Relaxed structures: HfTiO4

In HfTiO4, every Ti atom was replaced by Si, Zr or Sn. Each began in the structure of HfTiO4, and the atoms and the lattice relaxed within its symmetry.

HfSiO4 (P21), relaxed in PBEsol (VASP):
{"group": "P2_1", "cell": {"a": 4.996, "b": 4.761, "c": 4.996, "beta": 97.54}, "sites": [["Hf", "2a", 0.2885, 0.0194, 0.9729], ["O", "2a", 0.0734, 0.2505, 0.6238], ["O", "2a", 0.084, 0.3276, 0.151], ["O", "2a", 0.3941, 0.6796, 0.7122], ["O", "2a", 0.4079, 0.6913, 0.2245], ["Si", "2a", 0.2021, 0.5316, 0.4405]]}
